Crystal record: Pb4SO3 (P-43m)

This crystal was modelled from BaO (F-43m) by replacing 25% of the O by S in an ordered pattern, then replacing Ba by Pb.

How was it computed?
Structure relaxed by r2SCAN in the program VASP. Also run on that structure: the hybrid HSE06 (VASP). Relaxed separately: PBEsol (VASP) and the machine-learned potential MACE-MPA-0.

Computing times, on virtual CPUs of a shared AMD EPYC server
Method | k-points | One run
r2SCAN (VASP) | 6×6×6 | not given
r2SCAN (GPAW) | 6×6×6 | 9.3 min on 8 CPUs
PBEsol (VASP) | 6×6×6 | not given
revTPSS (VASP) | 6×6×6 | not given
MS-B86bl (VASP) | 6×6×6 | not given
HSE06 (VASP) | 6×6×6 | not given
MACE-MPA-0 | n/a | under 1 s on 1 CPU
One run is the wall time to compute the 8-atom cell from scratch, at fixed geometry with those k-points, plus any analysis of its bands, orbitals and charges, which differs between methods. HSE06 (VASP) takes its exact exchange from every second k-point along each axis.

A machine-learned potential finds that this structure, once disturbed, distorts and gains at least 102 meV per atom. Spin-orbit coupling is left out of the properties listed below, though the crystal holds Pb. The formation energy's elemental references include the S8 molecule. The density of states is a broadened average over interpolated bands, and can be 20% or more from the value at the Fermi level itself.

What does the calculation predict?
Property | r2SCAN | HSE06 | PBEsol | MACE-MPA-0
Band gap (eV) | 0.02 | 0.35 | 0.00 | n/a
Formation energy (eV/atom) | −0.825 | n/a | −0.747 | −0.851
Volume per atom (Å³) | 24.69 | n/a | 24.18 | 25.51
Density of states at E_F (states/eV per atom) | n/a | n/a | 0.21 | n/a
Highest phonon at Γ (cm⁻¹) | n/a | n/a | 298 | 289

What is known of its stability?
At 0 K, PBEsol finds it unstable, with imaginary vibration at the zone centre (down to 88i cm⁻¹).

Where are the atoms?
The crystal is cubic (P-43m). Its primitive cell in extended XYZ format, in Å:
8
Lattice="0 0 5.8238 5.8238 0 0 0 5.8238 0" pbc="T T T"
S 4.368 4.368 4.368
O 1.456 1.456 4.368
O 4.368 1.456 1.456
O 1.456 4.368 1.456
Pb 0.163 0.163 0.163
Pb 2.749 2.749 0.163
Pb 0.163 2.749 2.749
Pb 2.749 0.163 2.749